Relaxed structures: ZnMn2TiO6

Biaxial strain was applied to ZnMn2TiO6 in the (0001) plane. Positive strain is tensile. Indices refer to the conventional cell of the ordered crystal (R3). The atoms and the rest of the lattice relaxed, so that the only stress is the imposed one.

ZnMn2TiO6 (R3), spin-polarized, relaxed in HSE06:
{"group": "R3", "cell": {"a": 5.027, "c": 14.072}, "sites": [["Mn", "3a", 0, 0, 0.2045], ["Mn", "3a", 0, 0, 0.7213], ["O", "9b", 0.023, 0.3819, 0.7864], ["O", "9b", 0.0375, 0.698, 0.2717], ["Ti", "3a", 0, 0, 0.5135], ["Zn", "3a", 0, 0, 0.9921]]}

ZnMn2TiO6 (R3), spin-polarized, relaxed in r2SCAN+rVV10:
{"group": "R3", "cell": {"a": 5.01, "c": 13.899}, "sites": [["Mn", "3a", 0, 0, 0.2059], ["Mn", "3a", 0, 0, 0.7186], ["O", "9b", 0.0173, 0.3088, 0.1184], ["O", "9b", 0.0382, 0.6968, 0.2736], ["Ti", "3a", 0, 0, 0.5113], ["Zn", "3a", 0, 0, 0.9939]]}

ZnMn2TiO6 (R3), -1.5% biaxial strain in the (0001) plane, spin-polarized, relaxed in HSE06:
{"group": "R3", "cell": {"a": 4.951, "c": 14.253}, "sites": [["Mn", "3a", 0, 0, 0.2043], ["Mn", "3a", 0, 0, 0.7193], ["O", "9b", 0.0229, 0.3801, 0.7863], ["O", "9b", 0.0368, 0.6979, 0.2716], ["Ti", "3a", 0, 0, 0.514], ["Zn", "3a", 0, 0, 0.9944]]}

ZnMn2TiO6 (R3), -1.5% biaxial strain in the (0001) plane, spin-polarized, relaxed in PBEsol:
{"group": "R3", "cell": {"a": 4.903, "c": 14.01}, "sites": [["Mn", "3a", 0, 0, 0.286], ["Mn", "3a", 0, 0, 0.7941], ["O", "9b", 0.0107, 0.6359, 0.0585], ["O", "9b", 0.0292, 0.3588, 0.5486], ["Ti", "3a", 0, 0, 0.4891], ["Zn", "3a", 0, 0, 0.0036]]}

ZnMn2TiO6 (R3), -1.5% biaxial strain in the (0001) plane, spin-polarized, relaxed in r2SCAN:
{"group": "R3", "cell": {"a": 4.946, "c": 14.153}, "sites": [["Mn", "3a", 0, 0, 0.2055], ["Mn", "3a", 0, 0, 0.7168], ["O", "9b", 0.0158, 0.3092, 0.1186], ["O", "9b", 0.0375, 0.6966, 0.2732], ["Ti", "3a", 0, 0, 0.5121], ["Zn", "3a", 0, 0, 0.9958]]}

ZnMn2TiO6 (R3), -1.5% biaxial strain in the (0001) plane, spin-polarized, relaxed in r2SCAN+rVV10:
{"group": "R3", "cell": {"a": 4.935, "c": 14.091}, "sites": [["Mn", "3a", 0, 0, 0.2834], ["Mn", "3a", 0, 0, 0.7944], ["O", "9b", 0.0076, 0.6368, 0.0599], ["O", "9b", 0.0395, 0.3577, 0.5483], ["Ti", "3a", 0, 0, 0.488], ["Zn", "3a", 0, 0, 0.0038]]}

ZnMn2TiO6 (R3), -0.75% biaxial strain in the (0001) plane, spin-polarized, relaxed in HSE06:
{"group": "R3", "cell": {"a": 4.989, "c": 14.162}, "sites": [["Mn", "3a", 0, 0, 0.2044], ["Mn", "3a", 0, 0, 0.7202], ["O", "9b", 0.023, 0.3811, 0.7864], ["O", "9b", 0.0372, 0.698, 0.2716], ["Ti", "3a", 0, 0, 0.5138], ["Zn", "3a", 0, 0, 0.9932]]}

ZnMn2TiO6 (R3), -0.75% biaxial strain in the (0001) plane, spin-polarized, relaxed in PBEsol:
{"group": "R3", "cell": {"a": 4.941, "c": 13.913}, "sites": [["Mn", "3a", 0, 0, 0.285], ["Mn", "3a", 0, 0, 0.7939], ["O", "9b", 0.011, 0.6357, 0.0585], ["O", "9b", 0.0307, 0.3589, 0.5485], ["Ti", "3a", 0, 0, 0.4895], ["Zn", "3a", 0, 0, 0.0049]]}

ZnMn2TiO6 (R3), -0.75% biaxial strain in the (0001) plane, spin-polarized, relaxed in r2SCAN:
{"group": "R3", "cell": {"a": 4.983, "c": 14.06}, "sites": [["Mn", "3a", 0, 0, 0.2822], ["Mn", "3a", 0, 0, 0.7944], ["O", "9b", 0.0077, 0.6365, 0.0601], ["O", "9b", 0.0411, 0.3575, 0.548], ["Ti", "3a", 0, 0, 0.4881], ["Zn", "3a", 0, 0, 0.0054]]}

ZnMn2TiO6 (R3), -0.75% biaxial strain in the (0001) plane, spin-polarized, relaxed in r2SCAN+rVV10:
{"group": "R3", "cell": {"a": 4.972, "c": 13.995}, "sites": [["Mn", "3a", 0, 0, 0.2058], ["Mn", "3a", 0, 0, 0.7177], ["O", "9b", 0.0163, 0.3089, 0.1184], ["O", "9b", 0.0379, 0.6967, 0.2735], ["Ti", "3a", 0, 0, 0.5117], ["Zn", "3a", 0, 0, 0.995]]}

ZnMn2TiO6 (R3), +0.75% biaxial strain in the (0001) plane, spin-polarized, relaxed in HSE06:
{"group": "R3", "cell": {"a": 5.065, "c": 13.986}, "sites": [["Mn", "3a", 0, 0, 0.2045], ["Mn", "3a", 0, 0, 0.7222], ["O", "9b", 0.0231, 0.3827, 0.7865], ["O", "9b", 0.0377, 0.6979, 0.2717], ["Ti", "3a", 0, 0, 0.5133], ["Zn", "3a", 0, 0, 0.9909]]}

ZnMn2TiO6 (R3), +0.75% biaxial strain in the (0001) plane, spin-polarized, relaxed in PBEsol:
{"group": "R3", "cell": {"a": 5.015, "c": 13.723}, "sites": [["Mn", "3a", 0, 0, 0.283], ["Mn", "3a", 0, 0, 0.7935], ["O", "9b", 0.0114, 0.6356, 0.0585], ["O", "9b", 0.0333, 0.359, 0.5482], ["Ti", "3a", 0, 0, 0.4903], ["Zn", "3a", 0, 0, 0.0074]]}

ZnMn2TiO6 (R3), +0.75% biaxial strain in the (0001) plane, spin-polarized, relaxed in r2SCAN:
{"group": "R3", "cell": {"a": 5.059, "c": 13.875}, "sites": [["Mn", "3a", 0, 0, 0.2058], ["Mn", "3a", 0, 0, 0.7198], ["O", "9b", 0.019, 0.3091, 0.1188], ["O", "9b", 0.0384, 0.6968, 0.2733], ["Ti", "3a", 0, 0, 0.5113], ["Zn", "3a", 0, 0, 0.9925]]}

ZnMn2TiO6 (R3), +0.75% biaxial strain in the (0001) plane, spin-polarized, relaxed in r2SCAN+rVV10:
{"group": "R3", "cell": {"a": 5.047, "c": 13.805}, "sites": [["Mn", "3a", 0, 0, 0.206], ["Mn", "3a", 0, 0, 0.7197], ["O", "9b", 0.0183, 0.3087, 0.1184], ["O", "9b", 0.0385, 0.6968, 0.2736], ["Ti", "3a", 0, 0, 0.511], ["Zn", "3a", 0, 0, 0.9928]]}

ZnMn2TiO6 (R3), +1.5% biaxial strain in the (0001) plane, spin-polarized, relaxed in HSE06:
{"group": "R3", "cell": {"a": 5.102, "c": 13.902}, "sites": [["Mn", "3a", 0, 0, 0.2769], ["Mn", "3a", 0, 0, 0.7954], ["O", "9b", 0.0069, 0.6358, 0.0616], ["O", "9b", 0.0501, 0.3564, 0.5468], ["Ti", "3a", 0, 0, 0.4869], ["Zn", "3a", 0, 0, 0.01]]}

ZnMn2TiO6 (R3), +1.5% biaxial strain in the (0001) plane, spin-polarized, relaxed in PBEsol:
{"group": "R3", "cell": {"a": 5.053, "c": 13.629}, "sites": [["Mn", "3a", 0, 0, 0.2067], ["Mn", "3a", 0, 0, 0.7179], ["O", "9b", 0.0088, 0.3077, 0.1186], ["O", "9b", 0.0427, 0.6977, 0.2749], ["Ti", "3a", 0, 0, 0.5093], ["Zn", "3a", 0, 0, 0.9915]]}

ZnMn2TiO6 (R3), +1.5% biaxial strain in the (0001) plane, spin-polarized, relaxed in r2SCAN:
{"group": "R3", "cell": {"a": 5.096, "c": 13.787}, "sites": [["Mn", "3a", 0, 0, 0.2059], ["Mn", "3a", 0, 0, 0.7208], ["O", "9b", 0.0198, 0.309, 0.1189], ["O", "9b", 0.0386, 0.6968, 0.2734], ["Ti", "3a", 0, 0, 0.511], ["Zn", "3a", 0, 0, 0.9913]]}

ZnMn2TiO6 (R3), +1.5% biaxial strain in the (0001) plane, spin-polarized, relaxed in r2SCAN+rVV10:
{"group": "R3", "cell": {"a": 5.085, "c": 13.713}, "sites": [["Mn", "3a", 0, 0, 0.2061], ["Mn", "3a", 0, 0, 0.7207], ["O", "9b", 0.0193, 0.3087, 0.1185], ["O", "9b", 0.0387, 0.6967, 0.2736], ["Ti", "3a", 0, 0, 0.5107], ["Zn", "3a", 0, 0, 0.9918]]}

ZnMn2TiO6 (R3), +1.5% biaxial strain in the (0001) plane, other dimensions held, spin-polarized, relaxed in HSE06:
{"group": "R3", "cell": {"a": 5.102, "c": 14.072}, "sites": [["Mn", "3a", 0, 0, 0.2772], ["Mn", "3a", 0, 0, 0.7958], ["O", "9b", 0.0067, 0.6354, 0.0619], ["O", "9b", 0.0495, 0.3559, 0.5461], ["Ti", "3a", 0, 0, 0.4864], ["Zn", "3a", 0, 0, 0.0111]]}

ZnMn2TiO6 (R3), +1.5% biaxial strain in the (0001) plane, other dimensions held, spin-polarized, relaxed in PBEsol:
{"group": "R3", "cell": {"a": 5.053, "c": 13.819}, "sites": [["Mn", "3a", 0, 0, 0.2063], ["Mn", "3a", 0, 0, 0.7178], ["O", "9b", 0.0098, 0.3083, 0.119], ["O", "9b", 0.0424, 0.698, 0.2744], ["Ti", "3a", 0, 0, 0.5101], ["Zn", "3a", 0, 0, 0.9915]]}

ZnMn2TiO6 (R3), +1.5% biaxial strain in the (0001) plane, other dimensions held, spin-polarized, relaxed in r2SCAN:
{"group": "R3", "cell": {"a": 5.096, "c": 13.966}, "sites": [["Mn", "3a", 0, 0, 0.2056], ["Mn", "3a", 0, 0, 0.7204], ["O", "9b", 0.0204, 0.3096, 0.1194], ["O", "9b", 0.0384, 0.6969, 0.2729], ["Ti", "3a", 0, 0, 0.5116], ["Zn", "3a", 0, 0, 0.991]]}

ZnMn2TiO6 (R3), +1.5% biaxial strain in the (0001) plane, other dimensions held, spin-polarized, relaxed in r2SCAN+rVV10:
{"group": "R3", "cell": {"a": 5.085, "c": 13.899}, "sites": [["Mn", "3a", 0, 0, 0.2058], ["Mn", "3a", 0, 0, 0.7203], ["O", "9b", 0.0198, 0.3092, 0.119], ["O", "9b", 0.0385, 0.6969, 0.2732], ["Ti", "3a", 0, 0, 0.5114], ["Zn", "3a", 0, 0, 0.9916]]}
